Trigonal BiSc3S2Te4 from first principles

BiSc3S2Te4 was derived from BiSb3S2Te4 (R3m; itself made from BiSb3Te6 by substitution) by replacing Sb by Sc.

How was it computed?
Our DFT code relaxed the cell in r2SCAN+D3(BJ), with our DFT code's soft PAW datasets, plane waves to 500 eV, Gaussian smearing of 0.02 eV. A copy was also relaxed with the hybrid HSE06+D3(BJ) (our DFT code).

Computing times, on virtual CPUs of a shared AMD EPYC server
Method | k-points | One run
r2SCAN+D3(BJ) (our DFT code) | 7×7×7 | 2.6 min on 1 CPU
r2SCAN+D3(BJ)-ATM (our DFT code) | 7×7×7 | 1.7 min on 1 CPU
TASK (VASP) | 7×7×7 | not given
HISS (our DFT code) | 4×4×4 | 92 s on 2 CPUs
HSE06+D3(BJ) (our DFT code) | 4×4×4 | 1.8 min on 2 CPUs
One run is the wall time to compute the 10-atom cell from scratch, at fixed geometry with those k-points, plus any analysis of its bands, orbitals and charges, which differs between methods. Semilocal runs correct the energies, forces and stresses of HSE06+D3(BJ) (our DFT code) for a coarse k-mesh, and a single run's time leaves them out.

Spin-orbit coupling is left out of the properties listed below, though the crystal holds Bi and Te. The formation energy's elemental references include the S8 molecule. HSE06+D3(BJ) (our DFT code): In tests on layered crystals, this functional made a layer's own lattice about 1% too small, and put the layers about 3% too close. The HSE06+D3(BJ) k-mesh is coarse, which can put its gap about 0.05 eV off.

Where are the atoms?
data_BiSc3S2Te4
_symmetry_space_group_name_H-M 'R3m'
_symmetry_Int_Tables_number 160
_cell_length_a 4.065
_cell_length_b 4.065
_cell_length_c 59.008
_cell_angle_alpha 90
_cell_angle_beta 90
_cell_angle_gamma 120
loop_
_atom_site_label
_atom_site_fract_x
_atom_site_fract_y
_atom_site_fract_z
S1 0 0 0.892
S2 0 0 0.3852
Sc1 0 0 0.7024
Sc2 0 0 0.3031
Sc3 0 0 0.7992
Te1 0 0 0.61
Te2 0 0 0.1061
Te3 0 0 0.0021
Te4 0 0 0.4977
Bi1 0 0 0.2021

What does the calculation predict?
Band gap (eV): r2SCAN+D3(BJ) gives 0.94, HSE06+D3(BJ) gives 1.11
Formation energy (eV/atom): r2SCAN+D3(BJ) gives −1.261, HSE06+D3(BJ) gives −1.276
Volume per atom (Å³): r2SCAN+D3(BJ) gives 28.15, HSE06+D3(BJ) gives 26.48
Harmonic-mean electron mass (m_e): r2SCAN+D3(BJ) gives 0.818, HSE06+D3(BJ) gives 0.599

In r2SCAN+D3(BJ) the gap is indirect; the valence edge is mainly Te p; the conduction edge is mainly Sc d. Local-orbital LDA in the program CP2K disagrees on the band gap, giving 0.37 eV. The hybrid HISS in our DFT code disagrees on the band gap, giving 1.55 eV.

What is known of its stability?
At 0 K, r2SCAN+D3(BJ) finds no imaginary vibration at the zone centre.